Ti3MoSi3Ge (Pmm2)

The starting structure is that of TiSi (Pmm2), with 1/4 of the Si replaced by Ge and 1/4 of the Ti replaced by Mo in one ordered arrangement.

Method
We optimised the atoms and lattice with plane-wave PBEsol in GPAW, keeping the symmetry. We then ran r2SCAN (VASP) on the result. For comparison we relaxed it with the machine-learned potential PET-MAD-S 1.6.

Computing times, on virtual CPUs of a shared server
Method | k-points | One run
PBEsol (GPAW) | 9×12×6 | 3 min on 6 CPUs
r2SCAN (VASP) | 9×12×6 | not given
PET-MAD-S 1.6 | n/a | under 1 s on 1 CPU
One run is the wall time to compute the 8-atom cell from scratch, at fixed geometry with those k-points, plus any analysis of its bands, orbitals and charges, which differs between methods.

The density of states is a broadened average over interpolated bands, and can be 20% or more from the value at the Fermi level itself. The k-mesh alone can make changes of about 3% in the density of states, so its trend here is hardly resolved.

Structure
The crystal is orthorhombic (Pmm2). Its primitive cell in fractional coordinates:
a, b, c = 4.422, 3.499, 7.511 Å; α, β, γ = 90°, 90°, 90°
Si 0.4492 0 0.2513
Si 0.4492 0 0.7487
Si 0.9492 0.5 0.2501
Ti 0.9492 0 0.4924
Ti 0.4492 0.5 0.4996
Ti 0.9492 0 0.0079
Ge 0.9492 0.5 0.7513
Mo 0.4492 0.5 0.9988

Stability
At 0 K, PET-MAD-S 1.6 finds it unstable, with imaginary vibration at the zone centre (down to 111i cm⁻¹).

Properties
Method | Formation energy (eV/atom) | Volume per atom (Å³) | Density of states at E_F (states/eV per atom)
PBEsol | −0.474 | 14.53 | 0.62
PET-MAD-S 1.6 | −0.386 | 14.81 | n/a
r2SCAN | n/a | n/a | 0.54

It has no band gap in PBEsol, and the states at the Fermi level are mainly Ti d.